Relaxed structures: BaPtIn5

One point defect at a time was put into BaPtIn5: Ba vacancy; Pt vacancy. The perfect cell has 28 atoms. Its lattice was held, and the atoms relaxed.

A neutral Ba vacancy in BaPtIn5 (P4/mmm), 28-atom cell, relaxed in r2SCAN:
{"group": "I4/mmm", "cell": {"a": 9.687, "c": 15.699}, "sites": [["Ba", "2b", 0, 0, 0.5], ["Ba", "4c", 0, 0.5, 0], ["In", "8h", 0.2249, 0.2249, 0], ["In", "16n", 0, 0.2379, 0.1495], ["In", "16n", 0, 0.2549, 0.3414], ["Pt", "4d", 0, 0.5, 0.25], ["Pt", "4e", 0, 0, 0.2548]]}

A neutral Ba vacancy in BaPtIn5 (P4/mmm), 28-atom cell, relaxed in PBEsol:
{"group": "I4/mmm", "cell": {"a": 9.585, "c": 15.5}, "sites": [["Ba", "2b", 0, 0, 0.5], ["Ba", "4c", 0, 0.5, 0], ["In", "8h", 0.2316, 0.2316, 0], ["In", "16n", 0, 0.2395, 0.1489], ["In", "16n", 0, 0.254, 0.3434], ["Pt", "4d", 0, 0.5, 0.25], ["Pt", "4e", 0, 0, 0.254]]}

A neutral Ba vacancy in BaPtIn5 (P4/mmm), 28-atom cell, relaxed in r2SCAN+SOC:
{"group": "I4/mmm", "cell": {"a": 9.687, "c": 15.672}, "sites": [["Ba", "2b", 0, 0, 0.5], ["Ba", "4c", 0, 0.5, 0], ["In", "8h", 0.2251, 0.2251, 0], ["In", "16n", 0, 0.2377, 0.1495], ["In", "16n", 0, 0.2549, 0.3413], ["Pt", "4d", 0, 0.5, 0.25], ["Pt", "4e", 0, 0, 0.2547]]}

A neutral Pt vacancy in BaPtIn5 (P4/mmm), 28-atom cell, relaxed in r2SCAN:
{"group": "I4/mmm", "cell": {"a": 9.687, "c": 15.699}, "sites": [["Ba", "4d", 0, 0.5, 0.25], ["Ba", "4e", 0, 0, 0.2518], ["In", "8f", 0.25, 0.25, 0.25], ["In", "16n", 0, 0.2451, 0.0927], ["In", "16n", 0, 0.251, 0.4053], ["Pt", "2b", 0, 0, 0.5], ["Pt", "4c", 0, 0.5, 0]]}

A neutral Pt vacancy in BaPtIn5 (P4/mmm), 28-atom cell, relaxed in PBEsol:
{"group": "I4/mmm", "cell": {"a": 9.585, "c": 15.5}, "sites": [["Ba", "4d", 0, 0.5, 0.25], ["Ba", "4e", 0, 0, 0.2521], ["In", "8f", 0.25, 0.25, 0.25], ["In", "16n", 0, 0.2443, 0.0938], ["In", "16n", 0, 0.2512, 0.4042], ["Pt", "2b", 0, 0, 0.5], ["Pt", "4c", 0, 0.5, 0]]}

A neutral Pt vacancy in BaPtIn5 (P4/mmm), 28-atom cell, relaxed in r2SCAN+SOC:
{"group": "I4/mmm", "cell": {"a": 9.687, "c": 15.672}, "sites": [["Ba", "4d", 0, 0.5, 0.25], ["Ba", "4e", 0, 0, 0.2517], ["In", "8f", 0.25, 0.25, 0.25], ["In", "16n", 0, 0.2453, 0.0928], ["In", "16n", 0, 0.251, 0.4052], ["Pt", "2b", 0, 0, 0.5], ["Pt", "4c", 0, 0.5, 0]]}
